Relaxed structures from a DFT study of As on N's site in BN (F-43m)

They can include metastable forms and reference structures, such as a clean host or a free molecule. Learned potentials proposed many of the starting structures, and made any amorphous part.

A periodic cell (AsB64N63, charge +2), relaxed in DD-RSH-CAM:
128
Lattice="-7.2194 0 7.2194 0 7.2194 7.2194 -7.2194 7.2194 0" pbc="T T T"
B -3.615 1.809 1.807
B -5.408 3.601 1.807
B -1.836 3.641 1.811
B -7.203 5.389 1.813
B -3.576 5.38 1.811
B -0.153 2.01 1.963
B -5.212 7.061 1.965
N -2.715 2.711 2.714
N -4.506 4.501 2.714
N -6.303 6.272 2.754
N -8.16 8.132 2.752
B -1.828 1.819 3.639
B -3.606 3.612 3.605
B -0.006 3.642 3.646
B -9.023 5.413 3.61
B -5.4 5.387 3.64
B -7.217 7.218 3.645
B -3.576 7.211 3.646
B -5.411 9.025 3.645
N -4.51 2.707 4.507
N -6.317 4.503 4.519
N -2.708 4.509 4.514
N -8.122 6.315 4.517
N -4.504 6.307 4.526
N -9.933 8.119 4.518
N -6.315 8.121 4.522
N -8.129 9.932 4.526
B -3.573 1.823 5.373
B -5.396 3.644 5.373
B -1.8 3.614 5.408
B -7.219 5.417 5.424
B -3.604 5.417 5.408
B -9.02 7.217 5.424
B -5.41 7.215 5.427
B -7.221 9.026 5.427
B -3.611 9.022 5.42
B -5.414 10.825 5.42
N -6.321 2.707 6.307
N -8.121 4.513 6.315
N -4.511 4.509 6.316
N -9.924 6.316 6.315
N -6.315 6.314 6.321
N -2.71 6.311 6.312
N -11.733 8.114 6.31
N -8.123 8.121 6.321
N -4.511 8.119 6.32
N -9.927 9.926 6.316
N -6.317 9.926 6.319
N -8.125 11.726 6.313
B -5.188 2.033 6.96
B -0.127 7.089 6.971
B -7.238 3.641 7.238
B -3.565 3.653 7.172
B -9.022 5.415 7.225
B -5.418 5.423 7.226
B -1.82 5.396 7.187
B -10.796 7.197 7.239
B -7.218 7.219 7.225
B -3.614 7.218 7.22
B -9.014 9.018 7.226
B -5.414 9.022 7.223
B -1.831 9.031 7.218
B -7.218 10.821 7.22
B -3.611 10.825 7.222
B -5.405 12.604 7.218
N -8.176 2.765 8.132
N -9.926 4.51 8.121
N -6.321 4.515 8.125
N -11.672 6.259 8.132
N -8.121 6.315 8.122
N -4.512 6.316 8.12
N -9.922 8.115 8.125
N -6.316 8.12 8.121
N -2.709 8.123 8.12
N -11.771 9.885 8.139
N -8.121 9.924 8.12
N -4.511 9.925 8.121
N -9.931 11.725 8.123
N -6.313 11.727 8.12
N -8.123 13.532 8.127
As -13.584 8.071 8.19
B -5.443 3.637 9.047
B -7.227 5.422 9.033
B -3.617 5.42 9.025
B -9.015 7.209 9.032
B -5.417 7.22 9.023
B -1.826 7.233 9.03
B -10.801 8.993 9.048
B -7.217 9.019 9.023
B -9.017 10.819 9.025
N -8.129 4.52 9.933
N -9.917 6.308 9.933
N -6.317 6.316 9.923
N -8.121 8.119 9.922
N -4.512 8.121 9.923
N -9.926 9.925 9.922
N -6.315 9.924 9.923
N -11.73 11.73 9.922
N -8.12 11.729 9.923
N -9.926 13.536 9.922
N -11.67 8.103 9.989
N -13.552 9.987 9.989
B -9.023 5.414 10.827
B -5.418 5.415 10.826
B -7.225 7.212 10.816
B -3.614 7.218 10.823
B -9.021 9.019 10.825
B -5.416 9.02 10.814
B -10.829 10.827 10.832
B -7.218 10.822 10.823
N -8.127 6.31 11.718
N -9.924 8.12 11.731
N -6.318 8.118 11.717
N -11.729 9.927 11.736
N -8.121 9.928 11.723
N -13.536 11.731 11.731
N -9.925 11.731 11.727
N -11.727 13.535 11.723
B -7.222 5.382 12.595
B -9.054 7.215 12.595
B -5.425 7.202 12.592
B -7.234 9.012 12.592
B -9.027 10.829 12.633
B -10.827 12.629 12.633
N -8.17 8.115 13.468
N -9.929 9.927 13.533
N -11.728 11.726 13.533
N -13.541 13.484 13.468

A periodic cell (AsB64N63), relaxed in DD-RSH-CAM:
128
Lattice="-7.2194 0 7.2194 0 7.2194 7.2194 -7.2194 7.2194 0" pbc="T T T"
B -3.611 1.805 1.807
B -5.412 3.606 1.807
B -1.827 3.631 1.804
B -3.586 5.39 1.804
B -0.144 1.949 1.95
B -5.268 7.072 1.95
N -2.714 2.71 2.709
N -4.507 4.503 2.71
N -6.308 6.265 2.756
N -8.172 8.128 2.756
B -5.412 1.805 3.608
B -3.609 3.608 3.61
B -9.024 5.412 3.611
B -5.415 5.39 3.633
B -1.804 5.413 3.61
B -7.221 7.216 3.625
B -3.586 7.219 3.633
B -9.047 9.021 3.633
B -5.411 9.025 3.625
B -7.217 10.851 3.633
N -4.507 2.709 4.502
N -6.316 4.51 4.511
N -2.706 4.511 4.511
N -8.123 6.313 4.515
N -4.507 6.312 4.519
N -9.926 8.12 4.51
N -6.316 8.12 4.514
N -8.125 9.929 4.519
B -9.024 3.609 5.414
B -5.415 3.631 5.392
B -10.827 5.412 5.414
B -7.219 5.414 5.416
B -3.609 5.413 5.415
B -9.023 7.217 5.416
B -5.412 7.216 5.417
B -1.827 7.22 5.391
B -10.805 9.021 5.391
B -7.221 9.025 5.417
B -3.61 9.024 5.416
B -9.023 10.827 5.415
B -5.413 10.827 5.416
B -7.217 12.609 5.391
N -6.309 2.756 6.265
N -8.123 4.515 6.313
N -4.507 4.519 6.312
N -9.921 6.313 6.313
N -6.316 6.316 6.316
N -2.714 6.312 6.312
N -11.68 8.128 6.265
N -8.12 8.12 6.316
N -4.512 8.121 6.316
N -9.918 9.929 6.312
N -6.315 9.925 6.316
N -8.125 11.722 6.312
B -5.269 1.948 7.075
B -0.144 7.073 7.074
B -7.221 3.623 7.217
B -9.023 5.414 7.219
B -5.412 5.415 7.218
B -10.813 7.215 7.217
B -7.218 7.218 7.22
B -3.611 7.216 7.218
B -9.021 9.025 7.218
B -5.414 9.023 7.22
B -1.819 9.026 7.217
B -7.22 10.825 7.218
B -3.609 10.827 7.219
B -10.805 10.851 7.222
B -9.047 12.609 7.222
B -5.411 12.618 7.217
N -8.171 2.756 8.127
N -9.926 4.511 8.12
N -6.316 4.514 8.12
N -11.681 6.265 8.127
N -8.12 6.316 8.12
N -4.512 6.316 8.121
As -13.536 8.119 8.121
N -9.922 8.12 8.12
N -6.316 8.12 8.12
N -2.709 8.12 8.12
N -8.12 9.925 8.121
N -4.512 9.925 8.12
N -11.68 9.976 8.112
N -9.926 11.73 8.121
N -6.316 11.727 8.12
N -8.172 13.484 8.112
B -5.411 3.623 9.027
B -7.22 5.415 9.026
B -9.021 7.216 9.026
B -5.414 7.218 9.024
B -1.819 7.215 9.027
B -10.813 9.025 9.027
B -7.218 9.023 9.024
B -9.023 10.827 9.025
B -10.829 12.633 9.025
B -7.221 12.617 9.027
N -8.125 4.519 9.929
N -9.918 6.312 9.929
N -6.316 6.316 9.924
N -8.12 8.121 9.925
N -4.512 8.12 9.924
N -9.921 9.927 9.927
N -6.316 9.925 9.924
N -11.728 11.735 9.927
N -8.123 11.725 9.927
N -9.93 13.533 9.927
N -11.68 8.112 9.975
N -13.543 9.976 9.975
B -7.221 7.216 10.827
B -9.023 9.023 10.829
B -10.827 10.828 10.83
B -7.219 10.827 10.829
B -12.632 12.633 10.829
B -10.829 14.437 10.829
N -8.125 6.312 11.722
N -9.926 8.121 11.73
N -6.316 8.12 11.727
N -11.728 9.927 11.734
N -8.123 9.927 11.725
N -13.535 11.73 11.73
N -9.926 11.73 11.73
N -11.728 13.533 11.725
B -5.411 7.215 12.619
B -7.221 9.025 12.619
N -8.171 8.113 13.484
N -9.93 9.928 13.533
N -11.728 11.726 13.533
N -13.543 13.484 13.484

A periodic cell (AsB64N63, charge +1, net moment 1 μB), relaxed in DD-RSH-CAM:
128
Lattice="-7.2194 0 7.2194 0 7.2194 7.2194 -7.2194 7.2194 0" pbc="T T T"
B -3.613 1.806 1.807
B -5.41 3.603 1.807
B -1.831 3.636 1.807
B -3.58 5.384 1.807
B -0.148 1.982 1.957
B -5.237 7.065 1.958
N -2.715 2.71 2.711
N -4.506 4.501 2.711
N -6.303 6.268 2.754
N -8.164 8.131 2.752
B -1.828 1.81 3.636
B -3.607 3.608 3.608
B -9.023 5.412 3.61
B -5.407 5.387 3.636
B -1.804 5.412 3.609
B -7.218 7.217 3.632
B -3.58 7.214 3.64
B -5.41 9.025 3.634
B -7.221 10.856 3.64
N -4.509 2.707 4.505
N -6.316 4.506 4.513
N -2.707 4.509 4.512
N -8.121 6.314 4.515
N -4.505 6.309 4.522
N -9.929 8.119 4.513
N -6.315 8.12 4.517
N -8.126 9.93 4.521
B -3.581 1.81 5.383
B -5.408 3.636 5.383
B -1.803 3.609 5.413
B -7.219 5.414 5.418
B -3.607 5.413 5.413
B 0 5.384 5.383
B -9.021 7.216 5.419
B -5.41 7.215 5.421
B -7.22 9.025 5.421
B -3.609 9.022 5.417
B -5.413 10.826 5.417
N -6.315 2.734 6.281
N -8.121 4.513 6.314
N -4.51 4.512 6.314
N -9.922 6.314 6.314
N -6.316 6.314 6.317
N -2.712 6.311 6.311
N -11.703 8.12 6.282
N -8.121 8.119 6.317
N -4.51 8.12 6.317
N -9.924 9.925 6.314
N -6.315 9.925 6.316
N -8.124 11.723 6.311
B -5.237 1.982 7.016
B -0.138 7.076 7.019
B -7.229 3.632 7.226
B -3.583 3.634 7.204
B -9.022 5.413 7.221
B -5.414 5.418 7.221
B -1.824 5.392 7.206
B -10.805 7.205 7.226
B -7.218 7.218 7.222
B -3.612 7.216 7.218
B -9.018 9.021 7.221
B -5.413 9.021 7.221
B -1.824 9.027 7.217
B -7.219 10.822 7.218
B -3.609 10.826 7.22
B -5.408 12.61 7.217
N -8.173 2.761 8.13
N -9.925 4.51 8.121
N -6.318 4.514 8.122
N -11.676 6.261 8.131
N -8.121 6.315 8.12
N -4.511 6.315 8.12
N -9.922 8.117 8.122
N -6.316 8.12 8.12
N -2.708 8.121 8.119
N -11.715 9.94 8.123
N -8.12 9.924 8.12
N -4.511 9.924 8.12
N -9.928 11.727 8.122
N -6.314 11.726 8.12
N -8.148 13.505 8.114
As -13.553 8.1 8.151
B -5.425 3.631 9.037
B -7.223 5.418 9.028
B -3.612 5.416 9.025
B -9.018 7.212 9.029
B -5.415 7.218 9.023
B -1.821 7.223 9.027
B -10.805 9.01 9.037
B -7.217 9.02 9.023
B -9.02 10.823 9.025
B -7.212 12.613 9.028
N -8.126 4.519 9.931
N -9.917 6.309 9.931
N -6.316 6.315 9.923
N -8.12 8.119 9.923
N -4.511 8.12 9.923
N -9.923 9.925 9.924
N -6.316 9.924 9.923
N -11.729 11.732 9.924
N -8.12 11.727 9.924
N -9.927 13.535 9.924
N -11.674 8.107 9.982
N -13.547 9.982 9.982
B -5.415 5.413 10.827
B -7.222 7.213 10.821
B -3.611 7.217 10.825
B -9.022 9.021 10.827
B -5.413 9.022 10.82
B -10.827 10.827 10.831
B -7.218 10.824 10.825
N -8.125 6.31 11.72
N -9.924 8.119 11.73
N -6.317 8.118 11.721
N -11.728 9.926 11.735
N -8.122 9.926 11.723
N -13.535 11.73 11.73
N -9.925 11.73 11.728
N -11.728 13.533 11.723
B -9.051 7.216 12.602
B -5.417 7.207 12.603
B -7.228 9.018 12.603
B -9.025 10.828 12.632
B -10.827 12.63 12.632
N -8.169 8.112 13.477
N -9.928 9.926 13.533
N -11.728 11.726 13.533
N -13.543 13.484 13.476

A periodic cell (AsB64N63, charge +4), relaxed in DD-RSH-CAM:
128
Lattice="-7.2194 0 7.2194 0 7.2194 7.2194 -7.2194 7.2194 0" pbc="T T T"
B -1.852 3.658 1.817
B -3.562 5.364 1.817
B -0.23 2.044 1.949
B -5.19 6.984 1.952
N -2.716 2.713 2.713
N -4.503 4.497 2.715
N -6.303 6.273 2.737
N -8.144 8.127 2.721
B -1.839 1.838 3.642
B -3.605 3.613 3.606
B -0.029 3.646 3.642
B -9.024 5.413 3.61
B -5.387 5.375 3.643
B -1.808 5.409 3.607
B -7.21 7.216 3.644
B -3.574 7.188 3.642
B -5.415 9.017 3.644
N -4.508 2.709 4.512
N -6.316 4.505 4.516
N -2.706 4.51 4.513
N -8.119 6.318 4.508
N -4.503 6.307 4.517
N -9.93 8.12 4.516
N -6.315 8.119 4.513
N -8.127 9.932 4.516
B -3.558 1.847 5.365
B -9.026 3.611 5.414
B -1.804 3.609 5.403
B -5.38 3.66 5.367
B -7.217 5.422 5.421
B -3.609 5.414 5.404
B -0.037 5.362 5.366
B -9.014 7.218 5.423
B -5.412 7.217 5.427
B -1.855 7.179 5.365
B -7.218 9.021 5.427
B -3.618 9.022 5.422
B -5.414 10.818 5.422
N -6.323 2.713 6.315
N -8.121 4.518 6.311
N -4.506 4.516 6.313
N -9.922 6.317 6.312
N -6.314 6.317 6.316
N -2.71 6.311 6.313
N -11.742 8.109 6.331
N -8.12 8.122 6.316
N -4.512 8.119 6.316
N -9.922 9.93 6.313
N -6.318 9.923 6.316
N -8.125 11.725 6.313
B -5.167 2.064 6.948
B -0.256 6.966 6.947
B -7.237 3.662 7.231
B -3.561 3.658 7.168
B -9.018 5.419 7.222
B -5.418 5.434 7.223
B -1.853 5.363 7.168
B -10.78 7.196 7.238
B -7.215 7.221 7.224
B -3.628 7.224 7.223
B -9.005 9.016 7.224
B -5.417 9.019 7.224
B -1.854 9.043 7.233
B -7.212 10.807 7.225
B -3.614 10.821 7.222
B -5.393 12.581 7.236
N -8.19 2.777 8.126
N -9.925 4.51 8.119
N -6.32 4.523 8.121
N -11.659 6.241 8.13
N -8.119 6.318 8.121
N -4.512 6.318 8.12
N -9.916 8.115 8.123
N -6.316 8.12 8.121
N -2.716 8.124 8.121
N -11.749 9.909 8.134
N -8.12 9.922 8.12
N -4.512 9.923 8.121
N -9.926 11.73 8.126
N -6.312 11.718 8.123
N -8.103 13.551 8.133
As -13.53 8.115 8.193
B -5.433 3.655 9.033
B -7.225 5.432 9.029
B -3.621 5.426 9.027
B -9.006 7.211 9.031
B -5.419 7.224 9.022
B -1.847 7.237 9.031
B -10.785 9.002 9.035
B -7.213 9.017 9.023
B -3.626 9.028 9.029
B -9.011 10.815 9.028
B -5.407 10.808 9.031
B -7.197 12.586 9.037
N -8.128 4.522 9.933
N -9.914 6.307 9.934
N -6.318 6.319 9.926
N -8.118 8.118 9.927
N -4.514 8.122 9.926
N -9.924 9.922 9.922
N -6.314 9.921 9.927
N -13.545 9.956 9.945
N -11.734 11.733 9.923
N -8.118 11.727 9.923
N -9.927 13.54 9.922
N -11.695 8.109 9.952
B -5.418 5.424 10.825
B -7.218 7.219 10.813
B -3.62 7.221 10.824
B -9.013 9.02 10.824
B -5.414 9.022 10.813
B -10.828 10.828 10.83
B -7.215 10.817 10.825
N -8.124 6.312 11.731
N -9.92 8.121 11.736
N -6.317 8.121 11.726
N -11.733 9.923 11.727
N -8.118 9.922 11.732
N -13.536 11.734 11.735
N -9.926 11.731 11.727
N -11.735 13.539 11.733
B -5.421 7.222 12.595
B -7.214 9.022 12.593
B -10.826 12.63 12.633
N -8.119 8.13 13.541
N -9.931 9.924 13.531
N -11.732 11.724 13.531
N -13.528 13.537 13.543

A periodic cell (AsB64N63, charge +2, net moment 2 μB), relaxed in DD-RSH-CAM:
128
Lattice="-7.2194 0 7.2194 0 7.2194 7.2194 -7.2194 7.2194 0" pbc="T T T"
B -1.84 3.645 1.812
B -3.573 5.376 1.812
B -0.191 2 1.949
B -5.222 7.021 1.949
N -2.717 2.712 2.712
N -4.505 4.5 2.712
N -6.305 6.27 2.742
N -8.163 8.131 2.74
B -1.833 1.818 3.637
B -3.608 3.609 3.61
B -0.012 3.639 3.638
B -9.024 5.413 3.611
B -5.401 5.382 3.638
B -1.805 5.412 3.61
B -7.217 7.218 3.633
B -3.58 7.203 3.637
B -5.415 9.022 3.633
N -4.508 2.709 4.508
N -6.316 4.508 4.513
N -2.706 4.511 4.513
N -8.12 6.316 4.51
N -4.506 6.31 4.518
N -9.928 8.12 4.513
N -6.316 8.12 4.512
N -8.126 9.931 4.518
B -3.575 1.82 5.382
B -9.025 3.61 5.414
B -5.399 3.643 5.382
B -1.804 3.608 5.411
B -7.218 5.418 5.418
B -3.609 5.413 5.411
B -0.014 5.378 5.382
B -9.018 7.218 5.418
B -5.412 7.216 5.422
B -1.838 7.201 5.382
B -7.22 9.024 5.422
B -3.614 9.022 5.418
B -5.414 10.822 5.418
N -6.314 2.736 6.289
N -8.121 4.516 6.312
N -4.507 4.517 6.313
N -9.921 6.315 6.313
N -6.316 6.317 6.315
N -2.712 6.312 6.313
N -11.704 8.121 6.291
N -8.12 8.121 6.315
N -4.512 8.12 6.315
N -9.92 9.929 6.313
N -6.316 9.924 6.315
N -8.125 11.724 6.312
B -5.219 2.002 7.016
B -0.194 7.02 7.017
B -7.231 3.644 7.225
B -3.577 3.641 7.199
B -9.02 5.416 7.221
B -5.415 5.425 7.22
B -1.836 5.38 7.199
B -10.794 7.205 7.226
B -7.217 7.22 7.222
B -3.619 7.219 7.22
B -9.013 9.021 7.22
B -5.416 9.021 7.221
B -1.838 9.035 7.226
B -7.217 10.816 7.22
B -3.612 10.824 7.221
B -5.402 12.596 7.225
N -8.182 2.768 8.128
N -9.926 4.511 8.12
N -6.318 4.519 8.121
N -11.669 6.253 8.128
N -8.12 6.317 8.12
N -4.512 6.317 8.12
N -9.919 8.118 8.121
N -6.316 8.12 8.12
N -2.713 8.123 8.121
N -8.12 9.923 8.12
N -4.512 9.924 8.12
N -11.706 9.951 8.121
N -9.926 11.73 8.123
N -6.314 11.722 8.121
N -8.146 13.509 8.121
As -13.535 8.12 8.155
B -5.422 3.642 9.031
B -7.223 5.424 9.028
B -3.615 5.42 9.026
B -9.013 7.214 9.028
B -5.417 7.221 9.024
B -1.836 7.226 9.031
B -10.796 9.015 9.031
B -7.216 9.019 9.024
B -3.619 9.027 9.028
B -9.017 10.821 9.026
B -5.409 10.817 9.029
B -7.21 12.599 9.031
N -8.127 4.522 9.931
N -9.915 6.309 9.931
N -6.317 6.317 9.926
N -8.119 8.119 9.926
N -4.513 8.121 9.925
N -9.922 9.924 9.925
N -6.315 9.923 9.926
N -11.731 11.734 9.925
N -8.12 11.726 9.925
N -9.929 13.536 9.925
N -11.689 8.11 9.959
N -13.546 9.97 9.961
B -5.416 5.418 10.827
B -7.22 7.217 10.82
B -3.614 7.22 10.827
B -9.018 9.021 10.827
B -5.412 9.024 10.82
B -10.828 10.828 10.83
B -7.216 10.822 10.827
N -8.124 6.313 11.727
N -9.923 8.12 11.732
N -6.316 8.12 11.726
N -11.732 9.924 11.73
N -8.12 9.924 11.729
N -13.536 11.733 11.732
N -9.926 11.73 11.728
N -11.731 13.536 11.729
B -5.414 7.217 12.604
B -7.218 9.023 12.604
B -10.827 12.63 12.633
N -8.147 8.119 13.51
N -9.931 9.926 13.532
N -11.73 11.724 13.532
N -13.537 13.505 13.508

A periodic cell (AsB64N63, charge +3, net moment 3 μB), relaxed in DD-RSH-CAM:
128
Lattice="-7.2194 0 7.2194 0 7.2194 7.2194 -7.2194 7.2194 0" pbc="T T T"
B -1.843 3.648 1.824
B -3.571 5.375 1.824
B -0.216 2.02 2.021
B -5.199 7.002 2.021
N -2.713 2.712 2.711
N -4.506 4.504 2.712
N -6.312 6.288 2.735
N -8.149 8.125 2.734
B -1.844 1.829 3.649
B -3.608 3.61 3.613
B -0.023 3.648 3.649
B -9.025 5.412 3.613
B -5.39 5.374 3.649
B -1.806 5.412 3.612
B -7.218 7.22 3.647
B -3.57 7.193 3.648
B -5.415 9.023 3.647
N -4.508 2.711 4.505
N -6.317 4.512 4.511
N -2.707 4.512 4.511
N -8.119 6.318 4.513
N -4.506 6.311 4.518
N -9.926 8.119 4.511
N -6.316 8.121 4.518
N -8.127 9.931 4.518
B -3.572 1.825 5.377
B -9.025 3.61 5.415
B -5.394 3.646 5.377
B -1.808 3.611 5.413
B -10.828 5.412 5.415
B -7.219 5.419 5.422
B -3.607 5.41 5.413
B -0.02 5.376 5.378
B -9.018 7.218 5.422
B -5.413 7.217 5.429
B -1.841 7.197 5.377
B -7.22 9.025 5.429
B -3.615 9.023 5.422
B -5.415 10.823 5.421
N -6.311 2.735 6.288
N -8.12 4.512 6.319
N -4.508 4.517 6.311
N -9.925 6.317 6.318
N -6.316 6.317 6.317
N -2.713 6.311 6.31
N -11.702 8.126 6.288
N -8.121 8.122 6.317
N -4.512 8.12 6.317
N -9.92 9.93 6.311
N -6.317 9.925 6.317
N -8.127 11.725 6.31
B -5.206 2.013 7.012
B -0.208 7.009 7.012
B -7.219 3.644 7.221
B -3.572 3.647 7.194
B -9.019 5.419 7.222
B -5.414 5.427 7.22
B -1.843 5.375 7.194
B -10.793 7.218 7.221
B -7.217 7.221 7.224
B -3.622 7.217 7.22
B -9.011 9.024 7.22
B -5.417 9.02 7.223
B -1.84 9.023 7.221
B -7.22 10.816 7.219
B -3.614 10.823 7.222
B -5.415 12.597 7.221
N -8.148 2.733 8.128
N -9.926 4.511 8.124
N -6.317 4.517 8.121
N -11.704 6.289 8.128
N -8.121 6.316 8.122
N -4.512 6.317 8.12
As -13.536 8.121 8.125
N -9.922 8.121 8.121
N -6.316 8.121 8.121
N -2.712 8.121 8.121
N -8.12 9.925 8.12
N -4.513 9.925 8.122
N -11.701 9.956 8.118
N -9.927 11.73 8.126
N -6.317 11.724 8.121
N -8.152 13.505 8.118
B -5.415 3.647 9.025
B -7.219 5.427 9.026
B -3.616 5.421 9.027
B -9.011 7.218 9.026
B -5.418 7.221 9.023
B -1.843 7.219 9.025
B -10.791 9.023 9.025
B -7.217 9.02 9.023
B -3.623 9.024 9.026
B -9.017 10.822 9.027
B -5.413 10.814 9.027
B -7.218 12.595 9.025
N -8.126 4.518 9.93
N -9.92 6.311 9.93
N -6.318 6.317 9.926
N -8.121 8.12 9.926
N -4.513 8.122 9.925
N -9.924 9.924 9.925
N -6.316 9.925 9.925
N -11.733 11.732 9.924
N -8.119 11.729 9.925
N -9.928 13.537 9.925
N -11.704 8.117 9.953
N -13.541 9.953 9.953
B -5.414 5.419 10.825
B -7.22 7.218 10.818
B -3.615 7.218 10.824
B -9.018 9.024 10.825
B -5.414 9.024 10.817
B -10.828 10.829 10.832
B -7.219 10.822 10.825
N -8.126 6.311 11.725
N -9.927 8.122 11.73
N -6.316 8.121 11.726
N -11.734 9.924 11.733
N -8.12 9.924 11.729
N -13.536 11.73 11.73
N -9.926 11.73 11.731
N -11.733 13.537 11.729
B -5.414 7.218 12.598
B -7.219 9.024 12.598
N -8.15 8.116 13.508
N -9.928 9.925 13.538
N -11.733 11.729 13.538
N -13.541 13.507 13.507
